Relaxed structures: CaSnO3

Films of CaSnO3 with (10-11) faces were cut to different thicknesses. Each has the bulk's composition, and bare surfaces. The in-plane lattice was held at the bulk's, and all atoms relaxed.

CaSnO3 (R-3), relaxed in r2SCAN+rVV10+SOC (our DFT code):
{"group": "R-3", "cell": {"a": 5.491, "c": 15.219}, "sites": [["Ca", "6c", 0, 0, 0.1375], ["O", "18f", 0.0197, 0.6311, 0.9237], ["Sn", "6c", 0, 0, 0.3458]]}

CaSnO3 (R-3), relaxed in LDA (CP2K):
{"group": "R-3", "cell": {"a": 5.459, "c": 15.065}, "sites": [["Ca", "6c", 0, 0, 0.1374], ["O", "18f", 0.0205, 0.6306, 0.9234], ["Sn", "6c", 0, 0, 0.3469]]}

The (10-11) surface of CaSnO3 (R-3), 4.5 Å film, relaxed in HSE06 (our DFT code):
10
Lattice="6.0135 0.0188 0 -2.5233 4.8782 0 0 0 17.0377" pbc="T T F"
Ca 1.608 4.272 6.962
O -0.405 1.002 7.378
O -0.574 4.006 7.378
O 2.561 2.43 7.707
Sn 1.415 0.732 8.519
Sn 4.608 2.384 8.519
O 3.463 0.686 9.331
O 0.415 2.094 9.66
O -1.939 3.969 9.66
Ca 1.892 3.722 10.075

The (10-11) surface of CaSnO3 (R-3), 4.5 Å film, relaxed in PBEsol (our DFT code):
10
Lattice="5.9896 0 0 -2.5286 4.8884 0 0 0 17.0377" pbc="T T F"
Ca 1.567 4.31 6.996
O -0.385 1.03 7.335
O -0.618 4.007 7.335
O 2.502 2.502 7.818
Sn 1.391 0.72 8.519
Sn 4.598 2.379 8.519
O 3.488 0.596 9.22
O 0.385 2.069 9.703
O -1.911 3.98 9.703
Ca 1.894 3.676 10.042

The (10-11) surface of CaSnO3 (R-3), 4.5 Å film, relaxed in r2SCAN (our DFT code):
10
Lattice="6.0085 0.0106 0 -2.528 4.8872 0 0 0 17.0377" pbc="T T F"
Ca 1.591 4.294 6.969
O -0.392 1.015 7.36
O -0.596 4.007 7.36
O 2.538 2.462 7.752
Sn 1.406 0.727 8.519
Sn 4.608 2.384 8.519
O 3.476 0.649 9.286
O 0.398 2.085 9.678
O -1.926 3.981 9.678
Ca 1.895 3.704 10.069

The (10-11) surface of CaSnO3 (R-3), 4.5 Å film, relaxed in r2SCAN+rVV10+SOC (our DFT code):
10
Lattice="5.9823 0.0034 0 -2.5228 4.8772 0 0 0 17.0377" pbc="T T F"
Ca 1.582 4.273 6.961
O -0.39 1.011 7.36
O -0.598 3.994 7.36
O 2.528 2.445 7.74
Sn 1.4 0.724 8.519
Sn 4.584 2.371 8.519
O 3.456 0.651 9.297
O 0.392 2.081 9.678
O -1.923 3.975 9.678
Ca 1.879 3.699 10.077

The (10-11) surface of CaSnO3 (R-3), 4.5 Å film, relaxed in LDA (CP2K):
10
Lattice="5.9288 -0.0058 0 -2.5077 4.848 0 0 0 17.0377" pbc="T T F"
Ca 1.556 4.253 6.97
O -0.383 1.017 7.356
O -0.611 3.971 7.356
O 2.488 2.451 7.789
Sn 1.378 0.713 8.519
Sn 4.547 2.352 8.519
O 3.438 0.614 9.249
O 0.38 2.054 9.681
O -1.899 3.948 9.681
Ca 1.862 3.66 10.068

The (10-11) surface of CaSnO3 (R-3), 9.1 Å film, relaxed in HSE06 (our DFT code):
20
Lattice="6.0135 0.0188 0 -2.5233 4.8782 0 0 0 21.5866" pbc="T T F"
O 3.753 2.599 6.52
Ca 1.956 3.808 6.875
O -0.247 4.451 7.767
Sn -0.979 2.524 7.954
O 5.246 0.515 8.258
O 1.072 2.356 8.509
Sn 1.136 0.446 9.2
O 4.112 3.299 9.581
Ca 1.795 4.035 10.037
O 2.597 0.55 10.639
O -0.054 0.765 10.947
Ca 4.238 2.178 11.55
O 1.921 2.914 12.005
Sn 1.407 0.87 12.387
O -1.052 3.838 13.077
O 3.31 0.819 13.329
Sn 0.998 3.67 13.633
O 0.266 1.743 13.82
Ca 4.077 2.405 14.712
O 2.28 3.613 15.066

The (10-11) surface of CaSnO3 (R-3), 9.1 Å film, relaxed in PBEsol (our DFT code):
20
Lattice="5.9896 0 0 -2.5286 4.8884 0 0 0 21.5866" pbc="T T F"
O 3.696 2.581 6.517
Ca 1.922 3.796 6.872
O -0.239 4.453 7.752
Sn -0.998 2.519 7.953
O 5.214 0.479 8.248
O 1.073 2.364 8.507
Sn 1.14 0.442 9.196
O 4.072 3.283 9.596
Ca 1.772 4.03 10.034
O 2.607 0.545 10.647
O -0.079 0.763 10.939
Ca 4.217 2.166 11.552
O 1.918 2.913 11.991
Sn 1.389 0.866 12.391
O -1.073 3.833 13.08
O 3.304 0.829 13.338
Sn 0.998 3.678 13.634
O 0.239 1.744 13.834
Ca 4.068 2.401 14.714
O 2.293 3.616 15.07

The (10-11) surface of CaSnO3 (R-3), 9.1 Å film, relaxed in r2SCAN (our DFT code):
20
Lattice="6.0085 0.0106 0 -2.528 4.8872 0 0 0 21.5866" pbc="T T F"
O 3.731 2.588 6.519
Ca 1.935 3.81 6.86
O -0.243 4.455 7.759
Sn -0.984 2.521 7.952
O 5.24 0.498 8.251
O 1.076 2.358 8.507
Sn 1.139 0.442 9.198
O 4.104 3.294 9.587
Ca 1.786 4.036 10.03
O 2.603 0.55 10.643
O -0.064 0.764 10.944
Ca 4.233 2.176 11.556
O 1.916 2.917 12
Sn 1.4 0.871 12.389
O -1.066 3.842 13.08
O 3.308 0.826 13.336
Sn 0.995 3.68 13.635
O 0.253 1.745 13.828
Ca 4.084 2.401 14.726
O 2.288 3.623 15.067

The (10-11) surface of CaSnO3 (R-3), 9.1 Å film, relaxed in r2SCAN+rVV10+SOC (our DFT code):
20
Lattice="5.9823 0.0034 0 -2.5228 4.8772 0 0 0 21.5866" pbc="T T F"
O 3.705 2.565 6.524
Ca 1.915 3.8 6.858
O -0.246 4.445 7.76
Sn -0.988 2.51 7.958
O 5.214 0.484 8.255
O 1.072 2.352 8.509
Sn 1.137 0.44 9.2
O 4.081 3.278 9.592
Ca 1.772 4.021 10.028
O 2.596 0.546 10.645
O -0.069 0.761 10.941
Ca 4.214 2.167 11.559
O 1.904 2.909 11.994
Sn 1.389 0.867 12.386
O -1.068 3.832 13.077
O 3.294 0.826 13.332
Sn 0.992 3.674 13.628
O 0.249 1.739 13.827
Ca 4.071 2.387 14.729
O 2.281 3.622 15.062

The (10-11) surface of CaSnO3 (R-3), 9.1 Å film, relaxed in LDA (CP2K):
20
Lattice="5.9288 -0.0058 0 -2.5077 4.848 0 0 0 21.5866" pbc="T T F"
O 3.654 2.537 6.56
Ca 1.879 3.765 6.883
O -0.237 4.404 7.786
Sn -1.011 2.486 7.98
O 5.162 0.472 8.276
O 1.051 2.334 8.525
Sn 1.142 0.441 9.203
O 4.03 3.253 9.599
Ca 1.747 3.99 10.037
O 2.575 0.546 10.647
O -0.073 0.748 10.939
Ca 4.175 2.147 11.549
O 1.893 2.884 11.987
Sn 1.36 0.853 12.384
O -1.057 3.808 13.062
O 3.269 0.816 13.31
Sn 1.005 3.656 13.607
O 0.231 1.738 13.8
Ca 4.043 2.371 14.704
O 2.269 3.599 15.026

The (10-11) surface of CaSnO3 (R-3), 13.6 Å film, relaxed in HSE06 (our DFT code):
30
Lattice="6.0135 0.0188 0 -2.5233 4.8782 0 0 0 26.1354" pbc="T T F"
O 3.661 2.578 6.543
Ca 1.895 3.857 6.908
O -0.335 4.47 7.679
Sn -1.031 2.542 7.938
O 5.206 0.545 8.304
O 1.021 2.408 8.54
Sn 1.128 0.475 9.166
O 4.098 3.337 9.571
Ca 1.836 3.989 10.145
O 2.65 0.592 10.542
O 0.023 0.767 10.983
Ca 4.277 2.148 11.472
O 1.992 2.863 12.148
Sn 1.551 0.802 12.344
O -0.917 3.71 12.895
O 3.47 0.702 13.24
Sn 1.001 3.61 13.792
O 0.56 1.549 13.987
Ca 4.289 2.283 14.663
O 2.53 3.645 15.152
O -0.098 3.82 15.593
Ca 0.716 0.423 15.99
O 4.468 1.094 16.564
Sn 1.425 3.937 16.969
O 1.531 2.004 17.595
O 3.36 3.886 17.831
Sn 3.583 1.87 18.197
O 0.364 4.82 18.456
Ca 0.657 0.555 19.228
O 4.905 1.853 19.593

The (10-11) surface of CaSnO3 (R-3), 13.6 Å film, relaxed in PBEsol (our DFT code):
30
Lattice="5.9896 0 0 -2.5286 4.8884 0 0 0 26.1354" pbc="T T F"
O 3.579 2.547 6.54
Ca 1.843 3.843 6.904
O -0.354 4.469 7.648
Sn -1.07 2.532 7.932
O 5.156 0.504 8.298
O 1.002 2.416 8.539
Sn 1.118 0.469 9.155
O 4.046 3.32 9.582
Ca 1.806 3.979 10.145
O 2.651 0.585 10.538
O -0.007 0.758 10.975
Ca 4.251 2.133 11.469
O 1.99 2.862 12.136
Sn 1.531 0.792 12.344
O -0.938 3.7 12.899
O 3.467 0.706 13.236
Sn 0.998 3.614 13.791
O 0.539 1.544 14
Ca 4.267 2.273 14.666
O 2.536 3.648 15.16
O -0.122 3.821 15.598
Ca 0.722 0.427 15.99
O 4.472 1.086 16.553
Sn 1.41 3.937 16.98
O 1.527 1.99 17.597
O 3.363 3.902 17.838
Sn 3.598 1.874 18.203
O 0.354 4.826 18.487
Ca 0.686 0.563 19.231
O 4.939 1.859 19.596

The (10-11) surface of CaSnO3 (R-3), 13.6 Å film, relaxed in r2SCAN (our DFT code):
30
Lattice="6.0085 0.0106 0 -2.528 4.8872 0 0 0 26.1354" pbc="T T F"
O 3.623 2.559 6.542
Ca 1.863 3.862 6.891
O -0.349 4.475 7.658
Sn -1.048 2.538 7.931
O 5.188 0.526 8.3
O 1.013 2.412 8.536
Sn 1.124 0.472 9.158
O 4.084 3.333 9.573
Ca 1.826 3.987 10.141
O 2.652 0.592 10.536
O 0.011 0.763 10.978
Ca 4.27 2.142 11.471
O 1.995 2.866 12.145
Sn 1.545 0.799 12.343
O -0.926 3.711 12.896
O 3.471 0.702 13.239
Sn 1 3.615 13.793
O 0.55 1.548 13.99
Ca 4.283 2.283 14.664
O 2.533 3.65 15.157
O -0.108 3.822 15.599
Ca 0.719 0.427 15.995
O 4.469 1.091 16.562
Sn 1.421 3.942 16.977
O 1.531 2.001 17.6
O 3.365 3.899 17.835
Sn 3.592 1.876 18.204
O 0.365 4.826 18.478
Ca 0.681 0.552 19.244
O 4.93 1.865 19.593

The (10-11) surface of CaSnO3 (R-3), 13.6 Å film, relaxed in r2SCAN+rVV10+SOC (our DFT code):
30
Lattice="5.9823 0.0034 0 -2.5228 4.8772 0 0 0 26.1354" pbc="T T F"
O 3.595 2.531 6.553
Ca 1.844 3.85 6.894
O -0.355 4.461 7.66
Sn -1.051 2.524 7.942
O 5.16 0.509 8.312
O 1.007 2.405 8.544
Sn 1.122 0.467 9.164
O 4.063 3.316 9.583
Ca 1.812 3.969 10.145
O 2.645 0.588 10.541
O 0.007 0.758 10.98
Ca 4.251 2.128 11.476
O 1.987 2.857 12.147
Sn 1.534 0.793 12.344
O -0.93 3.701 12.897
O 3.458 0.698 13.238
Sn 0.994 3.605 13.791
O 0.541 1.542 13.989
Ca 4.26 2.274 14.66
O 2.521 3.641 15.156
O -0.117 3.811 15.595
Ca 0.716 0.43 15.99
O 4.447 1.086 16.552
Sn 1.406 3.932 16.972
O 1.521 1.994 17.592
O 3.35 3.893 17.824
Sn 3.579 1.874 18.193
O 0.36 4.815 18.476
Ca 0.684 0.549 19.241
O 4.916 1.872 19.582

The (10-11) surface of CaSnO3 (R-3), 13.6 Å film, relaxed in LDA (CP2K):
30
Lattice="5.9288 -0.0058 0 -2.5077 4.848 0 0 0 26.1354" pbc="T T F"
O 3.544 2.495 6.602
Ca 1.811 3.808 6.931
O -0.349 4.417 7.699
Sn -1.076 2.496 7.979
O 5.108 0.492 8.344
O 0.988 2.383 8.572
Sn 1.125 0.464 9.178
O 4.012 3.287 9.606
Ca 1.786 3.938 10.169
O 2.62 0.584 10.557
O -0.002 0.741 10.99
Ca 4.209 2.108 11.485
O 1.972 2.83 12.154
Sn 1.503 0.777 12.352
O -0.93 3.676 12.905
O 3.428 0.689 13.23
Sn 0.996 3.588 13.783
O 0.527 1.535 13.982
Ca 4.218 2.252 14.65
O 2.5 3.624 15.145
O -0.122 3.781 15.578
Ca 0.712 0.427 15.967
O 4.416 1.072 16.53
Sn 1.373 3.901 16.958
O 1.51 1.982 17.563
O 3.319 3.867 17.791
Sn 3.575 1.869 18.156
O 0.34 4.796 18.437
Ca 0.688 0.557 19.204
O 4.884 1.865 19.534

The (10-11) surface of CaSnO3 (R-3), 18.2 Å film, relaxed in HSE06 (our DFT code):
40
Lattice="6.0135 0.0188 0 -2.5233 4.8782 0 0 0 30.6842" pbc="T T F"
O 3.676 2.587 6.547
Ca 1.905 3.858 6.903
O -0.317 4.473 7.691
Sn -1.019 2.544 7.948
O 5.222 0.542 8.299
O 1.036 2.407 8.536
Sn 1.14 0.478 9.172
O 4.114 3.34 9.587
Ca 1.843 4.006 10.127
O 2.656 0.595 10.559
O 0.019 0.776 10.982
Ca 4.28 2.168 11.512
O 1.973 2.883 12.12
Sn 1.549 0.82 12.343
O -0.928 3.737 12.933
O 3.463 0.74 13.27
Sn 1.007 3.631 13.77
O 0.549 1.575 13.973
Ca 4.326 2.243 14.767
O 2.588 3.689 15.073
O -0.025 3.82 15.611
Ca 0.76 0.388 15.917
O 4.537 1.056 16.711
Sn 1.555 3.878 16.914
O 1.623 1.891 17.414
O 3.49 3.771 17.751
Sn 3.537 1.811 18.341
O 0.589 4.626 18.564
Ca 0.805 0.462 19.173
O -0.947 1.836 19.702
O 2.429 2.036 20.125
Ca 0.72 3.503 20.557
O -1.552 4.169 21.098
Sn 3.946 2.152 21.512
O 4.05 0.224 22.148
O -0.136 2.088 22.385
Sn 0.091 0.067 22.736
O 2.88 3.036 22.993
Ca 0.657 3.651 23.781
O 1.41 0.044 24.137

The (10-11) surface of CaSnO3 (R-3), 18.2 Å film, relaxed in PBEsol (our DFT code):
40
Lattice="5.9896 0 0 -2.5286 4.8884 0 0 0 30.6842" pbc="T T F"
O 3.598 2.554 6.544
Ca 1.856 3.837 6.9
O -0.335 4.464 7.665
Sn -1.056 2.529 7.942
O 5.172 0.498 8.292
O 1.017 2.409 8.535
Sn 1.127 0.465 9.162
O 4.059 3.315 9.597
Ca 1.808 3.99 10.126
O 2.653 0.585 10.556
O -0.016 0.764 10.972
Ca 4.249 2.148 11.508
O 1.964 2.873 12.104
Sn 1.521 0.804 12.342
O -0.956 3.722 12.939
O 3.449 0.739 13.266
Sn 0.996 3.629 13.764
O 0.522 1.567 13.984
Ca 4.297 2.229 14.767
O 2.583 3.688 15.077
O -0.054 3.816 15.608
Ca 0.761 0.387 15.917
O 4.535 1.049 16.7
Sn 1.532 3.876 16.92
O 1.608 1.876 17.418
O 3.484 3.782 17.746
Sn 3.536 1.812 18.343
O 0.565 4.631 18.58
Ca 0.808 0.468 19.176
O -0.917 1.852 19.713
O 2.404 2.031 20.128
Ca 0.721 3.514 20.559
O -1.53 4.189 21.088
Sn 3.93 2.151 21.522
O 4.041 0.207 22.149
O -0.114 2.118 22.393
Sn 0.124 0.087 22.742
O 2.863 3.04 23.019
Ca 0.673 3.667 23.784
O 1.459 0.062 24.14

The (10-11) surface of CaSnO3 (R-3), 18.2 Å film, relaxed in r2SCAN (our DFT code):
40
Lattice="6.0085 0.0106 0 -2.528 4.8872 0 0 0 30.6842" pbc="T T F"
O 3.644 2.564 6.547
Ca 1.879 3.857 6.885
O -0.327 4.474 7.676
Sn -1.033 2.538 7.942
O 5.204 0.524 8.293
O 1.029 2.407 8.532
Sn 1.132 0.472 9.165
O 4.099 3.333 9.585
Ca 1.829 4.003 10.119
O 2.655 0.595 10.552
O 0.005 0.771 10.975
Ca 4.269 2.162 11.51
O 1.967 2.88 12.112
Sn 1.537 0.814 12.339
O -0.942 3.738 12.938
O 3.455 0.739 13.268
Sn 1.001 3.634 13.766
O 0.534 1.575 13.97
Ca 4.317 2.24 14.769
O 2.583 3.694 15.073
O -0.033 3.819 15.611
Ca 0.761 0.387 15.915
O 4.544 1.051 16.714
Sn 1.549 3.88 16.918
O 1.622 1.888 17.417
O 3.491 3.775 17.746
Sn 3.541 1.813 18.345
O 0.583 4.634 18.572
Ca 0.808 0.465 19.174
O -0.936 1.845 19.709
O 2.423 2.031 20.133
Ca 0.721 3.511 20.565
O -1.549 4.181 21.099
Sn 3.946 2.155 21.519
O 4.049 0.219 22.153
O -0.126 2.103 22.392
Sn 0.102 0.078 22.742
O 2.877 3.04 23.008
Ca 0.671 3.657 23.799
O 1.434 0.062 24.138

The (10-11) surface of CaSnO3 (R-3), 18.2 Å film, relaxed in r2SCAN+rVV10+SOC (our DFT code):
40
Lattice="5.9823 0.0034 0 -2.5228 4.8772 0 0 0 30.6842" pbc="T T F"
O 3.624 2.544 6.561
Ca 1.866 3.845 6.894
O -0.327 4.462 7.686
Sn -1.031 2.529 7.958
O 5.18 0.509 8.306
O 1.028 2.401 8.544
Sn 1.133 0.468 9.176
O 4.081 3.314 9.599
Ca 1.818 3.988 10.128
O 2.648 0.588 10.564
O 0 0.766 10.979
Ca 4.248 2.15 11.521
O 1.958 2.876 12.12
Sn 1.524 0.812 12.347
O -0.95 3.731 12.944
O 3.437 0.738 13.275
Sn 0.993 3.626 13.77
O 0.527 1.571 13.976
Ca 4.295 2.228 14.773
O 2.575 3.682 15.07
O -0.045 3.808 15.614
Ca 0.757 0.385 15.911
O 4.526 1.042 16.709
Sn 1.537 3.865 16.914
O 1.616 1.876 17.409
O 3.48 3.76 17.74
Sn 3.528 1.802 18.337
O 0.572 4.615 18.564
Ca 0.804 0.464 19.163
O -0.93 1.844 19.705
O 2.405 2.026 20.121
Ca 0.712 3.503 20.556
O -1.552 4.176 21.085
Sn 3.92 2.146 21.509
O 4.024 0.212 22.14
O -0.128 2.104 22.379
Sn 0.101 0.081 22.726
O 2.857 3.029 22.998
Ca 0.664 3.646 23.79
O 1.429 0.07 24.123

The (10-11) surface of CaSnO3 (R-3), 18.2 Å film, relaxed in LDA (CP2K):
40
Lattice="5.9288 -0.0058 0 -2.5077 4.848 0 0 0 30.6842" pbc="T T F"
O 3.564 2.505 6.619
Ca 1.825 3.803 6.941
O -0.326 4.42 7.734
Sn -1.062 2.499 8.004
O 5.125 0.489 8.35
O 1.002 2.378 8.582
Sn 1.134 0.465 9.202
O 4.026 3.287 9.631
Ca 1.787 3.953 10.163
O 2.619 0.582 10.596
O -0.011 0.749 11.003
Ca 4.204 2.126 11.539
O 1.94 2.846 12.138
Sn 1.491 0.792 12.368
O -0.954 3.699 12.963
O 3.41 0.728 13.279
Sn 0.99 3.605 13.771
O 0.509 1.559 13.983
Ca 4.251 2.206 14.776
O 2.545 3.661 15.076
O -0.049 3.776 15.608
Ca 0.753 0.382 15.908
O 4.494 1.029 16.701
Sn 1.506 3.831 16.914
O 1.593 1.86 17.406
O 3.45 3.737 17.721
Sn 3.512 1.796 18.317
O 0.555 4.59 18.546
Ca 0.8 0.462 19.145
O -0.915 1.845 19.682
O 2.384 2.006 20.089
Ca 0.708 3.483 20.522
O -1.53 4.149 21.053
Sn 3.869 2.123 21.483
O 4.001 0.211 22.102
O -0.122 2.099 22.334
Sn 0.136 0.095 22.68
O 2.822 3.016 22.95
Ca 0.67 3.633 23.744
O 1.439 0.083 24.066
